MnNi2 (P-3m1)

MnNi2 was derived from MnFe2 (P-3m1; itself made from Fe by substitution) by replacing Fe by Ni.

Method
LDA: plane-wave DFT (VASP), gave the structure
PET-OMat-S: machine-learned potential, relaxed for itself
r2SCAN: meta-GGA DFT (VASP), relaxed for itself
PBE: plane-wave DFT (GPAW), relaxed for itself

Computing times, on virtual CPUs of a shared server
Method | k-points | One run
LDA (VASP) | 18×18×6 | not given
PBE (GPAW) | 18×18×6 | 3.2 min on 2 CPUs
r2SCAN (VASP) | 18×18×6 | not given
PET-OMat-S | n/a | under 1 s on 1 CPU
One run is the wall time to compute the 3-atom cell from scratch, at fixed geometry with those k-points, plus any analysis of its bands, orbitals and charges, which differs between methods.

The properties listed below are for a state with no moment on Mn or Ni. The formation energy's elemental references include antiferromagnetic fcc Mn. The density of states is a broadened average over interpolated bands, and can be 20% or more from the value at the Fermi level itself.

Structure
data_MnNi2
_symmetry_space_group_name_H-M 'P-3m1'
_symmetry_Int_Tables_number 164
_cell_length_a 2.413
_cell_length_b 2.413
_cell_length_c 5.951
_cell_angle_alpha 90
_cell_angle_beta 90
_cell_angle_gamma 120
loop_
_atom_site_label
_atom_site_fract_x
_atom_site_fract_y
_atom_site_fract_z
Mn1 0 0 0
Ni1 0.3333 0.6667 0.3294

Properties
Property | Method and value
Formation energy (eV/atom) | LDA gives 0.014, PET-OMat-S gives 0.015, PBE gives 0.053
Volume per atom (Å³) | LDA gives 10.00, PET-OMat-S gives 10.75, r2SCAN gives 10.38, PBE gives 10.77
Bulk modulus (GPa) | LDA gives 282, PET-OMat-S gives 178
Density of states at E_F (states/eV per atom) | LDA gives 1.64, r2SCAN gives 1.65, PBE gives 1.78
Shear modulus (GPa) | LDA gives 122, PET-OMat-S gives 91
Debye temperature from elasticity (K) | LDA gives 553, PET-OMat-S gives 480
Highest phonon at Γ (cm⁻¹) | LDA gives 297, PET-OMat-S gives 284, r2SCAN gives 290

It has no band gap in LDA, and the states at the Fermi level are mainly Ni d and Mn d.

Stability
At 0 K, LDA finds no imaginary vibration at the zone centre.